Relaxed structures: FeP2

In FeP2, every Fe atom was replaced by Ru or Os. Each began in the structure of FeP2, and the atoms and the lattice relaxed within its symmetry.

FeP2 (Pnnm), relaxed in PBE (VASP):
{"group": "Pnnm", "cell": {"a": 4.961, "b": 5.643, "c": 2.72}, "sites": [["Fe", "2a", 0, 0, 0], ["P", "4g", 0.1705, 0.3678, 0]]}

RuP2 (Pnnm), held on the lattice of FeP2, relaxed in PBEsol (our DFT code):
{"group": "Pnnm", "cell": {"a": 4.919, "b": 5.581, "c": 2.685}, "sites": [["P", "4g", 0.1589, 0.3717, 0], ["Ru", "2a", 0, 0, 0]]}

RuP2 (Pnnm), held on the lattice of FeP2, relaxed in r2SCAN (VASP):
{"group": "Pnnm", "cell": {"a": 4.924, "b": 5.63, "c": 2.716}, "sites": [["P", "4g", 0.1588, 0.3729, 0], ["Ru", "2a", 0, 0, 0]]}
